Relaxed structures: LaSe

In LaSe, a fraction x of the La atoms was replaced by Y. Every composition used one cell of 8 atoms with 4 of these sites, and the atoms and the lattice relaxed.

LaSe (Fm-3m), relaxed in LDA (VASP):
{"group": "Fm-3m", "cell": {"a": 5.981}, "sites": [["La", "4a", 0, 0, 0], ["Se", "4b", 0, 0, 0.5]]}

LaSe (Fm-3m), relaxed in vdW-DF (SIESTA):
{"group": "Fm-3m", "cell": {"a": 6.231}, "sites": [["La", "4a", 0, 0, 0], ["Se", "4b", 0, 0, 0.5]]}

La3YSe4 (Pm-3m), relaxed in vdW-DF (SIESTA):
{"group": "Pm-3m", "cell": {"a": 6.155}, "sites": [["La", "3c", 0, 0.5, 0.5], ["Se", "1b", 0.5, 0.5, 0.5], ["Se", "3d", 0, 0, 0.5], ["Y", "1a", 0, 0, 0]]}

LaYSe2 (P4/mmm), relaxed in LDA (VASP):
{"group": "P4/mmm", "cell": {"a": 4.125, "c": 5.828}, "sites": [["La", "1a", 0, 0, 0], ["Se", "1b", 0, 0, 0.5], ["Se", "1c", 0.5, 0.5, 0], ["Y", "1d", 0.5, 0.5, 0.5]]}

LaYSe2 (P4/mmm), relaxed in r2SCAN (VASP):
{"group": "P4/mmm", "cell": {"a": 4.205, "c": 5.943}, "sites": [["La", "1a", 0, 0, 0], ["Se", "1b", 0, 0, 0.5], ["Se", "1c", 0.5, 0.5, 0], ["Y", "1d", 0.5, 0.5, 0.5]]}

LaYSe2 (P4/mmm), relaxed in vdW-DF (SIESTA):
{"group": "P4/mmm", "cell": {"a": 4.292, "c": 6.067}, "sites": [["La", "1a", 0, 0, 0], ["Se", "1b", 0, 0, 0.5], ["Se", "1c", 0.5, 0.5, 0], ["Y", "1d", 0.5, 0.5, 0.5]]}

LaY3Se4 (Pm-3m), relaxed in vdW-DF (SIESTA):
{"group": "Pm-3m", "cell": {"a": 5.973}, "sites": [["La", "1a", 0, 0, 0], ["Se", "1b", 0.5, 0.5, 0.5], ["Se", "3d", 0, 0, 0.5], ["Y", "3c", 0, 0.5, 0.5]]}

YSe (Fm-3m), relaxed in LDA (VASP):
{"group": "Fm-3m", "cell": {"a": 5.649}, "sites": [["Se", "4b", 0, 0, 0.5], ["Y", "4a", 0, 0, 0]]}

YSe (Fm-3m), relaxed in vdW-DF (SIESTA):
{"group": "Fm-3m", "cell": {"a": 5.869}, "sites": [["Se", "4b", 0, 0, 0.5], ["Y", "4a", 0, 0, 0]]}
